Magnetic moments of LiTlCrF6 (P-3)

The starting structure is that of Li2MnF6 (P-3), with Mn replaced by Cr, and the Li on one of its sites replaced by Tl.

VASP relaxed the atoms and the lattice in PBE+U, with PBE PAW potentials (Li_sv, F, Cr_pv, Tl_d), a 520 eV cutoff, Gaussian smearing of 0.05 eV, U = 3.7 eV on Cr d and 5×5×3 k-points along the computed cell's own vectors. r2SCAN was run once at that geometry, with no U, from the same starting spins. Its potential for Cr has the 3p shell in the core. The spins are collinear and spin–orbit coupling is left out, so no moment has an orbital part. An atom's moment is the part within a sphere round it, so the atoms' moments needn't add up to the cell's. In a test, such moments on V to Ni lay typically 0.2 to 0.4 μB from measured ordered moments. In a test, a search of spin orders like the one below ended with antiparallel spins for three in four known antiferromagnets, and with parallel ones for seven in eight ferromagnets.

Computing times, on virtual CPUs of a shared server
Method | k-points | Work | Runs | Total CPU time
PBE+U (VASP) | 5×5×3 | 1 cell of 18 atoms, relaxed | 5 | 1.8 h
r2SCAN (VASP) | 5×5×3 | 1 cell of 18 atoms, fixed geometry | 1 | 59 min
A total includes any relaxation, mostly from another method's geometry, and further runs for band edges, spin states, other properties or references, whose cells and meshes can differ.

A machine-learned potential finds that the relaxed structure, once disturbed, distorts and gains about 74 meV per atom or more. The PBE+U formation energy is against the pure elements, each relaxed by the same method but with no U on Cr. It includes the fitted corrections of Wang et al. (2021) that the Materials Project uses: −0.462 eV for each F and −1.999 eV for each Cr. In a test on known compounds, such values lay typically 0.05 eV per atom from measured enthalpies, and over 0.18 in one case of ten. It doesn't show whether the crystal is stable against other compounds.

The crystal is trigonal (P-3). Its 18-atom cell in JSON:
{"lattice_angstrom": [[5.7592, 0.0, 0.0], [-2.8796, 4.9877, 0.0], [0.0, 0.0, 8.6402]], "species": ["Li", "Li", "F", "F", "F", "F", "F", "F", "F", "F", "F", "F", "F", "F", "Cr", "Cr", "Tl", "Tl"], "fractional": [[0.0, 0.0, 0.0], [0.0, 0.0, 0.5], [0.3054, 0.9323, 0.6232], [0.3742, 0.0625, 0.125], [0.9375, 0.3118, 0.125], [0.0677, 0.373, 0.6232], [0.3118, 0.3742, 0.875], [0.373, 0.3054, 0.3768], [0.627, 0.6946, 0.6232], [0.6882, 0.6258, 0.125], [0.9323, 0.627, 0.3768], [0.0625, 0.6882, 0.875], [0.6258, 0.9375, 0.875], [0.6946, 0.0677, 0.3768], [0.3333, 0.6667, 0.7502], [0.6667, 0.3333, 0.2498], [0.3333, 0.6667, 0.2558], [0.6667, 0.3333, 0.7442]]}

Spin moments in μB, in the same order of atoms:
PBE+U: 0.00 0.00 −0.07 0.07 0.07 −0.07 −0.07 0.07 −0.07 0.07 0.07 −0.07 −0.07 0.07 2.88 −2.88 0.34 −0.34
r2SCAN: 0.00 0.00 −0.06 0.06 0.06 −0.06 −0.06 0.06 −0.06 0.06 0.06 −0.06 −0.06 0.06 2.80 −2.80 0.36 −0.36

Net spin moment of the 18-atom cell: PBE+U gives 0.00 μB, r2SCAN gives 0.00 μB
Formation energy: PBE+U gives −2.665 eV/atom
Volume: PBE+U gives 13.79 Å³ per atom

In PBE+U the state given has antiparallel spins that cancel, and a gap at the computed k-points. Its spins started with sizes of 4 μB on Cr. The crystal was first relaxed from a start with parallel spins, and one other pattern of signs was then tried at that geometry. That lay 20 meV per atom of Cr below the first state, so it was relaxed in its turn and is the one given. The first had parallel spins, with a net moment of 4.28 μB for this cell. An order that wasn't tried may lie lower. The relaxation kept the symmetry of the atoms and their starting spins. Any distortions of under 0.02 Å were then averaged out.